Relaxed structures: Hf2SSe2Te

In Hf2SSe2Te, every Hf atom was replaced by Ti or Zr. Each began in the structure of Hf2SSe2Te, and the atoms and the lattice relaxed within its symmetry.

Ti2SSe2Te (P3m1), relaxed in r2SCAN+D3(BJ):
{"group": "P3m1", "cell": {"a": 3.55, "c": 12.35}, "sites": [["S", "1b", "1/3", "2/3", 0.6232], ["Se", "1c", "2/3", "1/3", 0.3917], ["Se", "1c", "2/3", "1/3", 0.8611], ["Te", "1b", "1/3", "2/3", 0.1286], ["Ti", "1a", 0, 0, 0.5175], ["Ti", "1a", 0, 0, 0.9779]]}

Ti2SSe2Te (P3m1), relaxed in rVV10:
{"group": "P3m1", "cell": {"a": 3.594, "c": 12.437}, "sites": [["S", "1b", "1/3", "2/3", 0.6238], ["Se", "1c", "2/3", "1/3", 0.3903], ["Se", "1c", "2/3", "1/3", 0.8596], ["Te", "1b", "1/3", "2/3", 0.1303], ["Ti", "1a", 0, 0, 0.5184], ["Ti", "1a", 0, 0, 0.9776]]}

Ti2SSe2Te (P3m1), relaxed in HSE06+D3(BJ):
{"group": "P3m1", "cell": {"a": 3.484, "c": 11.83}, "sites": [["S", "1b", "1/3", "2/3", 0.627], ["Se", "1c", "2/3", "1/3", 0.3844], ["Se", "1c", "2/3", "1/3", 0.8569], ["Te", "1b", "1/3", "2/3", 0.1359], ["Ti", "1a", 0, 0, 0.5155], ["Ti", "1a", 0, 0, 0.9803]]}

Zr2SSe2Te (P3m1), relaxed in r2SCAN+D3(BJ):
{"group": "P3m1", "cell": {"a": 3.8, "c": 12.527}, "sites": [["S", "1b", "1/3", "2/3", 0.6217], ["Se", "1c", "2/3", "1/3", 0.3869], ["Se", "1c", "2/3", "1/3", 0.8618], ["Te", "1b", "1/3", "2/3", 0.1335], ["Zr", "1a", 0, 0, 0.5137], ["Zr", "1a", 0, 0, 0.9824]]}

Zr2SSe2Te (P3m1), relaxed in rVV10:
{"group": "P3m1", "cell": {"a": 3.826, "c": 12.565}, "sites": [["S", "1b", "1/3", "2/3", 0.6237], ["Se", "1c", "2/3", "1/3", 0.3848], ["Se", "1c", "2/3", "1/3", 0.859], ["Te", "1b", "1/3", "2/3", 0.1362], ["Zr", "1a", 0, 0, 0.5145], ["Zr", "1a", 0, 0, 0.9818]]}

Zr2SSe2Te (P3m1), relaxed in HSE06+D3(BJ):
{"group": "P3m1", "cell": {"a": 3.732, "c": 12.029}, "sites": [["S", "1b", "1/3", "2/3", 0.6263], ["Se", "1c", "2/3", "1/3", 0.3797], ["Se", "1c", "2/3", "1/3", 0.8568], ["Te", "1b", "1/3", "2/3", 0.1407], ["Zr", "1a", 0, 0, 0.5127], ["Zr", "1a", 0, 0, 0.9838]]}

Ti2SSe2Te (P3m1), held on the lattice of Hf2SSe2Te, relaxed in r2SCAN+D3(BJ):
{"group": "P3m1", "cell": {"a": 3.769, "c": 12.59}, "sites": [["S", "1b", "1/3", "2/3", 0.613], ["Se", "1c", "2/3", "1/3", 0.3998], ["Se", "1c", "2/3", "1/3", 0.8716], ["Te", "1b", "1/3", "2/3", 0.12], ["Ti", "1a", 0, 0, 0.5179], ["Ti", "1a", 0, 0, 0.9777]]}

Ti2SSe2Te (P3m1), held on the lattice of Hf2SSe2Te, relaxed in rVV10:
{"group": "P3m1", "cell": {"a": 3.803, "c": 12.593}, "sites": [["S", "1b", "1/3", "2/3", 0.6139], ["Se", "1c", "2/3", "1/3", 0.3963], ["Se", "1c", "2/3", "1/3", 0.8698], ["Te", "1b", "1/3", "2/3", 0.1239], ["Ti", "1a", 0, 0, 0.5181], ["Ti", "1a", 0, 0, 0.978]]}

Ti2SSe2Te (P3m1), held on the lattice of Hf2SSe2Te, relaxed in HSE06+D3(BJ):
{"group": "P3m1", "cell": {"a": 3.718, "c": 12.1}, "sites": [["S", "1b", "1/3", "2/3", 0.6155], ["Se", "1c", "2/3", "1/3", 0.393], ["Se", "1c", "2/3", "1/3", 0.8685], ["Te", "1b", "1/3", "2/3", 0.1269], ["Ti", "1a", 0, 0, 0.5155], ["Ti", "1a", 0, 0, 0.9806]]}
